Computed properties of Pb2Zr2O3Se3 (Pmm2)

This crystal was built from Pb2Zr2O3S3 (Pmm2; itself made from PbTiO3 by substitution) by replacing S by Se.

Method
Structure relaxed by PBEsol in the program VASP. Also run on that structure: the hybrid HSE06@PBE (GPAW). Relaxed separately: the machine-learned potential SevenNet-l3i5.

Computing times, on virtual CPUs of a shared server
Method | k-points | One run
PBEsol (VASP) | 5×3×5 | not given
HSE06@PBE (GPAW) | 3×2×3 | 3.4 min on 4 CPUs
SevenNet-l3i5 | n/a | under 1 s on 1 CPU
One run is the wall time to compute the 10-atom cell from scratch, at fixed geometry with those k-points, plus any analysis of its bands, orbitals and charges, which differs between methods.

A machine-learned potential finds that this structure, once disturbed, distorts and gains at least 58 meV per atom. The HSE06@PBE k-mesh misses a band edge, which was reached by a step of 0.23 eV along the PBEsol bands. Spin-orbit coupling is left out of the properties listed below, though the crystal holds Pb. In PBEsol, the conduction edge lies off the points of symmetry and was only roughly located, which at times puts the electron mass 10% or more off.

Structure
The crystal is orthorhombic (Pmm2). Its primitive cell in extended XYZ format, in Å:
10
Lattice="5.3056 0 0 0 7.7664 0 0 0 5.3289" pbc="T T T"
O 2.653 5.86 2.658
O 2.653 0 0.132
O 2.653 1.906 2.658
Se 0 0 2.667
Se 0 3.883 2.65
Se 2.653 3.883 5.202
Zr 2.653 0 1.997
Zr 2.653 3.883 2.478
Pb 0 5.833 4.752
Pb 0 1.933 4.752

Properties
Band gap (eV): PBEsol gives 0.88, HSE06@PBE gives 1.58
Formation energy (eV/atom): PBEsol gives −1.621, SevenNet-l3i5 gives −1.556
Volume per atom (Å³): PBEsol gives 21.96, SevenNet-l3i5 gives 23.47
Harmonic-mean electron mass (m_e): PBEsol gives 0.508

In PBEsol the gap is indirect; the valence edge is mainly Se p and O p; the conduction edge is mainly Zr d and Pb p.

Stability
At 0 K, SevenNet-l3i5 finds it unstable, with imaginary vibration at the zone centre (down to 101i cm⁻¹).